Relaxed structures: Ga2PAs

Shear strain was applied to Ga2PAs between [11-20] and [1-100]. The strain is the decrease of the right angle between them, in hundredths of a radian. Only the atoms relaxed in the strained cells.

Ga2PAs (P3m1), relaxed in PBEsol+D3 (GPAW):
{"group": "P3m1", "cell": {"a": 3.914, "c": 6.465}, "sites": [["As", "1c", "2/3", "1/3", 0.3737], ["Ga", "1a", 0, 0, 0.5085], ["Ga", "1c", "2/3", "1/3", 0.9943], ["P", "1a", 0, 0, 0.8755]]}

Ga2PAs (P3m1), +1.5% shear strain between [11-20] and [1-100], relaxed in PBEsol (our DFT code):
4
Lattice="1.9798 3.3999 0 1.9291 -3.3706 0 0 0 -6.4477" pbc="T T T"
Ga 1.948 -1.114 -6.406
P 1.975 1.143 -5.645
Ga 1.962 1.143 -3.281
As 1.933 -1.114 -2.412

Ga2PAs (P3m1), +3% shear strain between [11-20] and [1-100], relaxed in PBEsol (our DFT code):
4
Lattice="2.0052 3.4145 0 1.9037 -3.3559 0 0 0 -6.4477" pbc="T T T"
Ga 1.941 -1.099 -6.406
P 1.995 1.157 -5.645
Ga 1.97 1.158 -3.281
As 1.912 -1.098 -2.412

Ga2PAs (P3m1), +4.5% shear strain between [11-20] and [1-100], relaxed in PBEsol (our DFT code):
4
Lattice="2.0306 3.4292 0 1.8783 -3.3412 0 0 0 -6.4477" pbc="T T T"
Ga 1.937 -1.085 -6.406
P 2.017 1.171 -5.645
Ga 1.975 1.173 -3.281
As 1.889 -1.083 -2.412

Ga2PAs (P3m1), +4.5% shear strain between [11-20] and [1-100], relaxed in PBEsol+D3 (GPAW):
4
Lattice="2.0331 3.4334 0 1.8806 -3.3453 0 0 0 -6.4652" pbc="T T T"
Ga 1.941 -1.087 -6.429
P 2.023 1.171 -5.66
Ga 1.976 1.175 -3.288
As 1.888 -1.083 -2.416

Ga2PAs (P3m1), +4.5% shear strain between [11-20] and [1-100], relaxed in r2SCAN (VASP):
4
Lattice="2.0341 3.4351 0 1.8815 -3.347 0 0 0 -6.462" pbc="T T T"
Ga 1.938 -1.085 -6.423
P 2.017 1.174 -5.656
Ga 1.981 1.174 -3.287
As 1.895 -1.086 -2.418

Ga2PAs (P3m1), +4.5% shear strain between [11-20] and [1-100], relaxed in PBE (CP2K):
4
Lattice="2.0651 3.4874 0 1.9101 -3.3979 0 0 0 -6.5589" pbc="T T T"
Ga 1.955 -1.12 -6.518
P 2.037 1.178 -5.74
Ga 2.023 1.209 -3.337
As 1.935 -1.088 -2.455
